Crystal record: MoFe2Ge (Ama2)

MoFe2Ge was derived from MoCr2Ge (Ama2) by replacing Cr by Fe.

r2SCAN: meta-GGA DFT (VASP), gave the structure
PBEsol: plane-wave DFT (GPAW), relaxed for itself
PET-OMat-S: machine-learned potential, relaxed for itself

Computing times, on virtual CPUs of a shared Intel Xeon server
Method | k-points | One run
r2SCAN (VASP) | 8×8×8 | not given
PBEsol (GPAW) | 8×8×8 | 2.4 min on 8 CPUs
mBEEF (VASP) | 8×8×8 | not given
PET-OMat-S | n/a | under 1 s on 1 CPU
One run is the wall time to compute the 8-atom cell from scratch, at fixed geometry with those k-points, plus any analysis of its bands, orbitals and charges, which differs between methods.

r2SCAN tends to overstate a metal's moments. The density of states is a broadened average over interpolated bands, and can be 20% or more from the value at the Fermi level itself. The spins were started parallel, and another order may lie lower.

The crystal is orthorhombic (Ama2). Its primitive cell in extended XYZ format, in Å:
8
Lattice="0 -4.6532 0 -3.4133 0 3.4055 -3.4133 0 -3.4055" pbc="T T T"
Fe -4.264 0 0
Fe -4.264 -2.327 0
Fe -1.765 -1.163 0.888
Fe -1.765 -3.49 -0.888
Ge -2.544 -1.163 -1.65
Ge -2.544 -3.49 1.65
Mo -3.443 -1.163 2.625
Mo -3.443 -3.49 -2.625

Property | Method and value
Formation energy (eV/atom) | r2SCAN gives 0.087, PBEsol gives −0.024, PET-OMat-S gives 0.020
Spin moment per atom (μB) | r2SCAN gives 1.28, PBEsol gives 0.84
Volume per atom (Å³) | r2SCAN gives 13.52, PBEsol gives 12.73, PET-OMat-S gives 13.16
Bulk modulus (GPa) | PET-OMat-S gives 151
Density of states at E_F (states/eV per atom) | r2SCAN gives 0.64, PBEsol gives 0.85

It has no band gap in r2SCAN, and the states at the Fermi level are mainly Fe d and Mo d.

At 0 K, PET-OMat-S finds no imaginary vibration in a supercell of 64 atoms. In r2SCAN it is unstable against its elements.